Hexagonal V4In3 from first principles

This crystal was built from Ti4Al3 (P6/mmm) by replacing Al by In, then replacing Ti by V.

PBEsol: plane-wave DFT (our DFT code), gave the structure
HSE06: hybrid DFT (our DFT code), relaxed for itself
MACE-MPA-0: machine-learned potential, relaxed for itself
MS0: meta-GGA DFT (VASP), relaxed for itself

Computing times, on virtual CPUs of a shared AMD EPYC server
Method | k-points | One run
PBEsol (our DFT code) | 7×7×7 | 14 s on 1 CPU
MS0 (VASP) | 7×7×7 | not given
r2SCAN (VASP) | 7×7×7 | not given
HSE03 (our DFT code) | 6×6×6 | 55 s on 4 CPUs
HSE06 (our DFT code) | 6×6×6 | 46 s on 4 CPUs
MACE-MPA-0 | n/a | under 1 s on 1 CPU
One run is the wall time to compute the 7-atom cell from scratch, at fixed geometry with those k-points, plus any analysis of its bands, orbitals and charges, which differs between methods.

A machine-learned potential finds that this structure, once disturbed, distorts and gains at least 138 meV per atom. The properties listed below are for a state without spin. A further run found that under PBEsol a magnetic state lies lower, so the missing moment comes from the set-up and isn't that functional's prediction. Bulk V4In3 was computed without spin, since parallel spins gain little or nothing in it. At its relaxed geometry under PBEsol, an antiparallel start keeps its moments and ends about 45 meV per magnetic atom lower, so the moment, gap and stability given are not the ground state's. HSE06 tends to make a metal's bands too wide and its moments too large, so a GGA is often nearer to measurement. MS0 is the first meta-GGA “made simple”. The density of states is a broadened average over interpolated bands, and can be 20% or more from the value at the Fermi level itself. A review of the runs doubts the highest phonon at Γ from PBEsol (our DFT code), HSE03 (our DFT code) and HSE06 (our DFT code), as the pseudopotential, basis or grid may have caused an error.

The crystal is hexagonal, P6/mmm (No. 191), with a = 5.412 Å, c = 4.689 Å. Its sites are In 3g (0, 1/2, 1/2); V 2c (1/3, 2/3, 0), 2e (0, 0, 0.193).

Property | PBEsol | HSE06 | MACE-MPA-0 | MS0
Formation energy (eV/atom) | 0.417 | 0.390 | 0.499 | 0.433
Volume per atom (Å³) | 16.99 | 17.39 | 18.43 | 17.09
Bulk modulus (GPa) | 119 | n/a | 86 | n/a
Density of states at E_F (states/eV per atom) | 1.11 | 0.69 | n/a | 0.97
Shear modulus (GPa) | 47 | n/a | 30 | n/a
Debye temperature from elasticity (K) | 323 | n/a | 259 | n/a
Highest phonon at Γ (cm⁻¹) | 369 | 432 | 256 | n/a

It has no band gap in PBEsol, and the states at the Fermi level are mainly V d. It has none in HSE03 or HSE06 either. In VASP, PBEsol gives a highest TO phonon at Γ of 401 cm⁻¹.

At 0 K, PBEsol finds a vibration that is very soft or unstable, though PBEsol in the program VASP finds no imaginary vibration at the zone centre. In PBEsol it is unstable against its elements, as long as it has no moment.